Relaxed structures: Pt6Ge3Si

Films of Pt6Ge3Si with (010) faces were cut to different thicknesses. Each has the bulk's composition, and bare surfaces. Indices refer to the conventional cell of the ordered crystal (Amm2). The in-plane lattice was held at the bulk's, and all atoms relaxed.

Pt6Ge3Si (Amm2), relaxed in PBEsol:
{"group": "Amm2", "cell": {"a": 7.529, "b": 3.475, "c": 12.024}, "sites": [["Ge", "2a", 0, 0, 0.244], ["Ge", "4c", 0.2496, 0, 0.5], ["Pt", "2a", 0, 0, 0.0348], ["Pt", "2b", 0.5, 0, 0.9624], ["Pt", "4c", 0.1951, 0, 0.8378], ["Pt", "4c", 0.315, 0, 0.1635], ["Si", "2b", 0.5, 0, 0.756]]}

The (010) surface of Pt6Ge3Si (Amm2), 3.5 Å film, relaxed in r2SCAN:
20
Lattice="12.118 0 0 0 7.5507 0 0 0 14.7376" pbc="T T F"
Ge 0.491 1.905 5.474
Ge 0.491 5.645 5.474
Pt 10.263 1.465 6.39
Pt 10.263 6.085 6.39
Ge 8.337 0 6.472
Si 9.472 3.775 6.592
Pt 11.733 3.775 6.821
Pt 0.25 0 6.983
Pt 7.676 2.375 7.005
Pt 7.676 5.176 7.005
Pt 1.616 2.375 7.732
Pt 1.616 5.176 7.732
Pt 6.309 0 7.754
Pt 5.674 3.775 7.916
Si 3.413 3.775 8.145
Ge 2.278 0 8.265
Pt 4.204 1.465 8.348
Pt 4.204 6.085 8.348
Ge 6.55 1.905 9.263
Ge 6.55 5.645 9.263

The (010) surface of Pt6Ge3Si (Amm2), 3.5 Å film, relaxed in PBEsol:
20
Lattice="12.0243 0 0 0 7.5292 0 0 0 14.7376" pbc="T T F"
Ge 0.518 1.903 5.507
Ge 0.518 5.626 5.507
Ge 8.259 0 6.403
Pt 10.189 1.457 6.385
Pt 10.189 6.072 6.385
Si 9.39 3.765 6.554
Pt 7.595 2.364 6.948
Pt 11.637 3.765 6.853
Pt 7.595 5.165 6.948
Pt 0.244 0 7.02
Pt 6.256 0 7.717
Pt 1.583 2.364 7.789
Pt 1.583 5.165 7.789
Pt 5.624 3.765 7.885
Si 3.378 3.765 8.184
Ge 2.247 0 8.335
Pt 4.177 1.457 8.353
Pt 4.177 6.072 8.353
Ge 6.53 1.903 9.23
Ge 6.53 5.626 9.23

The (010) surface of Pt6Ge3Si (Amm2), 5.2 Å film, relaxed in r2SCAN:
30
Lattice="12.118 0 0 0 7.5507 0 0 0 16.4751" pbc="T T F"
Pt 6.371 0 6.537
Ge 12.112 1.895 6.534
Pt 5.714 3.775 6.535
Ge 12.112 5.655 6.534
Ge 8.796 0 6.571
Pt 4.139 1.466 6.607
Pt 4.139 6.084 6.607
Pt 7.972 2.377 6.661
Si 3.393 3.775 6.733
Pt 7.972 5.174 6.661
Pt 0.464 0 8.238
Ge 2.938 0 8.238
Pt 10.202 1.406 8.238
Ge 6.058 1.861 8.238
Pt 1.931 2.408 8.238
Si 9.179 3.775 8.238
Pt 11.601 3.775 8.238
Pt 1.931 5.142 8.238
Ge 6.058 5.69 8.238
Pt 10.202 6.145 8.238
Si 3.393 3.775 9.742
Pt 7.972 2.377 9.814
Pt 7.972 5.174 9.814
Pt 6.371 0 9.938
Ge 8.796 0 9.904
Pt 4.139 1.466 9.868
Ge 12.112 1.895 9.941
Pt 5.714 3.775 9.94
Ge 12.112 5.655 9.941
Pt 4.139 6.084 9.868

The (010) surface of Pt6Ge3Si (Amm2), 5.2 Å film, relaxed in PBEsol:
30
Lattice="12.0243 0 0 0 7.5292 0 0 0 16.4751" pbc="T T F"
Pt 6.321 0 6.534
Ge 12.016 1.887 6.518
Pt 5.672 3.765 6.538
Ge 12.016 5.642 6.518
Ge 8.742 0 6.576
Pt 4.104 1.458 6.607
Pt 4.104 6.071 6.607
Pt 7.914 2.37 6.659
Si 3.357 3.765 6.738
Pt 7.914 5.16 6.659
Pt 0.451 0 8.238
Ge 2.917 0 8.238
Pt 10.125 1.407 8.238
Ge 6.009 1.856 8.238
Pt 1.91 2.397 8.238
Si 9.109 3.765 8.238
Pt 11.525 3.765 8.238
Pt 1.91 5.132 8.238
Ge 6.009 5.673 8.238
Pt 10.125 6.122 8.238
Si 3.357 3.765 9.737
Pt 7.914 2.37 9.816
Pt 7.914 5.16 9.816
Pt 6.321 0 9.942
Ge 8.742 0 9.899
Pt 4.104 1.458 9.868
Pt 5.672 3.765 9.938
Pt 4.104 6.071 9.868
Ge 12.016 1.887 9.957
Ge 12.016 5.642 9.957

The (010) surface of Pt6Ge3Si (Amm2), 7.0 Å film, relaxed in r2SCAN:
40
Lattice="12.118 0 0 0 7.5507 0 0 0 18.2127" pbc="T T F"
Ge 8.822 0 6.528
Ge 0.045 1.862 6.527
Pt 5.668 3.775 6.532
Ge 0.045 5.688 6.527
Pt 6.391 0 6.622
Pt 4.13 1.446 6.658
Pt 7.946 2.385 6.746
Pt 7.946 5.166 6.746
Pt 4.13 6.104 6.658
Si 3.356 3.775 6.776
Pt 10.19 1.442 8.136
Pt 10.19 6.108 8.136
Ge 2.928 0 8.238
Ge 6.013 1.907 8.197
Pt 1.966 2.385 8.202
Si 9.231 3.775 8.175
Pt 11.651 3.775 8.213
Pt 1.966 5.166 8.202
Ge 6.013 5.643 8.197
Pt 0.436 0 8.264
Pt 6.495 0 9.949
Ge 8.987 0 9.975
Ge 12.072 1.907 10.016
Pt 8.025 2.385 10.011
Si 3.172 3.775 10.038
Pt 5.592 3.775 10
Pt 8.025 5.166 10.011
Ge 12.072 5.643 10.016
Pt 4.131 1.442 10.077
Pt 4.131 6.108 10.077
Si 9.415 3.775 11.437
Pt 1.887 2.385 11.467
Pt 1.887 5.166 11.467
Pt 0.332 0 11.591
Pt 10.189 1.446 11.555
Pt 10.189 6.104 11.555
Ge 2.763 0 11.685
Ge 6.104 1.862 11.686
Pt 11.727 3.775 11.681
Ge 6.104 5.688 11.686

The (010) surface of Pt6Ge3Si (Amm2), 7.0 Å film, relaxed in PBEsol:
40
Lattice="12.0243 0 0 0 7.5292 0 0 0 18.2127" pbc="T T F"
Ge 8.74 0 6.539
Ge 0.091 1.781 6.535
Pt 5.617 3.765 6.499
Ge 0.091 5.748 6.535
Pt 6.321 0 6.661
Pt 4.078 1.441 6.652
Pt 7.874 2.375 6.739
Pt 7.874 5.154 6.739
Pt 4.078 6.088 6.652
Si 3.309 3.765 6.788
Pt 10.117 1.441 8.124
Si 9.173 3.765 8.149
Pt 10.117 6.088 8.124
Ge 5.938 1.948 8.208
Pt 11.582 3.765 8.155
Ge 5.938 5.581 8.208
Ge 2.924 0 8.272
Pt 1.961 2.376 8.253
Pt 1.961 5.153 8.253
Pt 0.434 0 8.371
Pt 6.446 0 9.841
Ge 8.936 0 9.941
Ge 11.95 1.948 10.005
Pt 7.973 2.376 9.959
Pt 7.973 5.153 9.959
Ge 11.95 5.581 10.005
Pt 4.105 1.441 10.089
Si 3.161 3.765 10.063
Pt 5.57 3.765 10.057
Pt 4.105 6.088 10.089
Si 9.321 3.765 11.424
Pt 1.862 2.375 11.474
Pt 1.862 5.154 11.474
Pt 0.309 0 11.552
Pt 10.091 1.441 11.56
Pt 10.091 6.088 11.56
Ge 2.727 0 11.674
Ge 6.103 1.781 11.678
Pt 11.629 3.765 11.714
Ge 6.103 5.748 11.678
